Computed properties of Ta2B (Pbcn)

The starting structure is that of CV2 (Pbcn), with C replaced by B and V replaced by Ta.

Method
We optimised the atoms and lattice with plane-wave PBEsol in Quantum ESPRESSO, keeping the symmetry. For comparison we relaxed it with the machine-learned potential PET-OMat-S.

Computing times, on virtual CPUs of a shared server
Method | k-points | One run
PBEsol (Quantum ESPRESSO) | 6×5×6 | 2.2 min on 8 CPUs
PET-OMat-S | n/a | under 1 s on 1 CPU
One run is the wall time to compute the 12-atom cell from scratch, at fixed geometry with those k-points, plus any analysis of its bands, orbitals and charges, which differs between methods.

The density of states is a broadened average over interpolated bands, and can be 20% or more from the value at the Fermi level itself.

Structure
data_Ta2B
_symmetry_space_group_name_H-M 'Pbcn'
_symmetry_Int_Tables_number 60
_cell_length_a 5.101
_cell_length_b 6.082
_cell_length_c 5.625
_cell_angle_alpha 90
_cell_angle_beta 90
_cell_angle_gamma 90
loop_
_atom_site_label
_atom_site_fract_x
_atom_site_fract_y
_atom_site_fract_z
B1 0 0.6202 0.25
Ta1 0.255 0.3768 0.0705

Properties
Property | PBEsol | PET-OMat-S
Formation energy (eV/atom) | −0.296 | −0.324
Volume per atom (Å³) | 14.54 | 14.90
Bulk modulus (GPa) | n/a | 207
Density of states within 0.4 eV of E_F (states/eV per atom) | 0.66 | n/a

It has no band gap in PBEsol, and the states at the Fermi level are mainly Ta d.

Stability
At 0 K, PET-OMat-S finds no imaginary vibration in a supercell of 24 atoms.